Relaxed structures: Fe5Al6

In Fe5Al6, one Fe atom in 15 (8-fold site) was replaced by Cr or Ni. All runs used one cell of 33 atoms, in which the atoms and the lattice relaxed.

Fe5Al6 (C2/m), spin-polarized, relaxed in PBEsol (our DFT code):
{"group": "C2/m", "cell": {"a": 7.091, "b": 11.801, "c": 3.977, "beta": 124.09}, "sites": [["Al", "4i", 0.2129, 0.5, 0.213], ["Al", "8j", 0.2323, 0.334, 0.7323], ["Fe", "2a", 0, 0, 0], ["Fe", "4g", 0, 0.3233, 0], ["Fe", "4h", 0, 0.1473, 0.5]]}

Fe5Al6 (C2/m), spin-polarized, relaxed in vdW-DF2 (VASP):
{"group": "C2/m", "cell": {"a": 7.265, "b": 12.093, "c": 4.073, "beta": 124.09}, "sites": [["Al", "4i", 0.2107, 0.5, 0.2108], ["Al", "8j", 0.2319, 0.3323, 0.7319], ["Fe", "2a", 0, 0, 0], ["Fe", "4g", 0, 0.3249, 0], ["Fe", "4h", 0, 0.1447, 0.5]]}

Fe5Al6 (C2/m), spin-polarized, relaxed in r2SCAN (our DFT code) (doubtful):
{"group": "C2/m", "cell": {"a": 7.588, "b": 11.397, "c": 3.951, "beta": 121.36}, "sites": [["Al", "4i", 0.213, 0.5, 0.2132], ["Al", "8j", 0.2273, 0.3359, 0.7274], ["Fe", "2a", 0, 0, 0], ["Fe", "4g", 0, 0.3159, 0], ["Fe", "4h", 0, 0.1488, 0.5]]}

Cr substituting for Fe (8-fold site) in Fe5Al6 (C2/m), 1 in 15, spin-polarized, relaxed in PBEsol (our DFT code):
33
Lattice="-2.0039 -2.8939 5.9768 2.0039 2.8939 5.9768 -8.0171 5.7889 0" pbc="T T T"
Al -4.029 1.678 1.893
Al -4.001 4.294 1.993
Fe -6.041 2.917 2.071
Fe -2.004 2.894 2.071
Fe -0.007 0.022 3.892
Al -1.945 -1.419 3.984
Al -1.956 1.475 4.048
Al -2.053 4.313 4.048
Al -6.025 4.425 3.984
Al -6.001 7.153 3.984
Fe -4.058 2.858 4.124
Fe 0.049 2.931 4.124
Fe -8.017 2.895 4.156
Al -3.96 -1.331 6.007
Al -4.056 1.331 6.007
Al 0.057 1.351 5.98
Fe -9.935 2.902 5.979
Fe -6.099 2.888 5.979
Al -4.065 4.438 5.98
Al -8.013 4.57 5.957
Al -4.013 7.007 5.957
Fe -2.004 2.894 6.137
Fe -8.017 2.895 7.736
Al -1.984 1.217 7.87
Fe -3.919 2.88 7.897
Fe -0.09 2.909 7.897
Al -2.012 -1.399 7.97
Al -5.993 4.402 7.958
Fe -7.989 5.767 8.048
Al -6.033 7.176 7.958
Cr -2.004 2.894 9.74
Fe -6.006 2.872 9.868
Al -4.068 4.313 9.961

Cr substituting for Fe (8-fold site) in Fe5Al6 (C2/m), 1 in 15, spin-polarized, relaxed in vdW-DF2 (VASP):
33
Lattice="-2.0489 -2.9465 6.1537 2.0489 2.9465 6.1537 -8.2012 5.8967 0" pbc="T T T"
Al -4.121 1.687 2.01
Fe -2.051 2.948 2.102
Fe -6.167 2.994 2.059
Al -4.081 4.379 2.077
Fe -0.004 0.034 4.04
Al -1.978 -1.494 4.064
Al -1.995 1.511 4.13
Al -2.106 4.384 4.13
Al -6.175 4.475 4.073
Al -6.128 7.317 4.073
Fe -8.2 2.95 4.192
Fe -4.135 2.898 4.268
Fe 0.033 2.997 4.268
Al -8.194 4.589 6.086
Al -4.109 7.204 6.086
Al -4.037 -1.377 6.213
Al -4.163 1.379 6.213
Al 0.07 1.369 6.159
Fe -6.227 2.943 6.195
Fe -10.173 2.956 6.195
Al -4.172 4.527 6.159
Fe -2.051 2.948 6.319
Fe -8.2 2.95 7.954
Fe -3.986 2.941 8.131
Fe -0.115 2.954 8.131
Al -2.069 -1.43 8.231
Al -2.029 1.262 8.163
Al -6.115 4.472 8.22
Fe -8.184 5.851 8.212
Al -6.188 7.32 8.22
Cr -2.051 2.948 10.13
Fe -6.147 2.915 10.194
Al -4.172 4.443 10.218

Ni substituting for Fe (8-fold site) in Fe5Al6 (C2/m), 1 in 15, spin-polarized, relaxed in PBEsol (our DFT code):
33
Lattice="-1.9957 -2.8834 5.9673 1.9957 2.8834 5.9673 -7.9748 5.7616 0" pbc="T T T"
Al -3.991 1.516 1.964
Fe -1.993 2.882 2.043
Al -3.992 4.222 1.985
Fe -5.998 2.857 2.086
Fe -0.002 0.016 3.885
Al -1.984 -1.354 3.986
Al -1.975 1.423 3.987
Al -2.012 4.34 3.987
Al -5.976 4.394 3.978
Al -5.985 7.131 3.978
Fe -4.02 2.843 4.106
Fe 0.034 2.921 4.106
Fe -7.976 2.879 4.219
Al -3.999 -1.323 5.98
Al -3.978 1.319 5.98
Al 0.002 1.353 5.956
Fe -9.908 2.897 5.97
Fe -6.044 2.861 5.97
Fe -1.993 2.882 6.006
Al -3.988 4.41 5.956
Al -7.97 4.573 5.971
Al -3.991 6.952 5.971
Fe -7.976 2.879 7.723
Fe -4.001 2.878 7.83
Fe 0.015 2.885 7.83
Al -1.991 1.364 7.932
Al -1.99 -1.342 7.953
Al -5.984 4.393 7.958
Al -5.977 7.131 7.958
Fe 0.016 0.023 8.053
Ni -1.993 2.882 9.844
Fe -5.98 2.864 9.852
Al -3.998 4.234 9.953

Ni substituting for Fe (8-fold site) in Fe5Al6 (C2/m), 1 in 15, spin-polarized, relaxed in vdW-DF2 (VASP):
33
Lattice="-2.0425 -2.9484 6.1333 2.0425 2.9484 6.1333 -8.1538 5.886 0" pbc="T T T"
Al -4.082 1.509 2.023
Fe -2.037 2.945 2.064
Al -4.086 4.294 2.075
Fe 0.018 0.028 4.032
Al -2.017 -1.379 4.061
Al -2.008 1.482 4.077
Al -2.066 4.408 4.077
Al -6.112 4.468 4.058
Al -6.116 7.308 4.058
Fe -4.143 2.876 4.215
Fe -8.156 2.939 4.396
Al -4.149 -1.36 6.15
Al -4.01 1.353 6.15
Al -0.049 1.412 6.119
Al -4.025 4.477 6.119
Al -8.149 4.695 6.137
Al -4.079 7.08 6.137
Fe -6.159 2.91 6.152
Fe -2.037 2.945 6.153
Fe -10.154 2.969 6.152
Fe -8.156 2.939 7.89
Fe -4.15 2.93 8.044
Fe 0.075 2.959 8.044
Al -2.03 -1.353 8.209
Al -2.035 1.433 8.156
Al -6.124 4.482 8.223
Fe -8.127 5.917 8.238
Fe -4.101 5.858 8.238
Al -6.104 7.293 8.223
Fe -6.134 2.914 10.165
Ni -2.037 2.945 10.156
Al -4.1 4.32 10.194
Fe -1.974 0.065 10.349
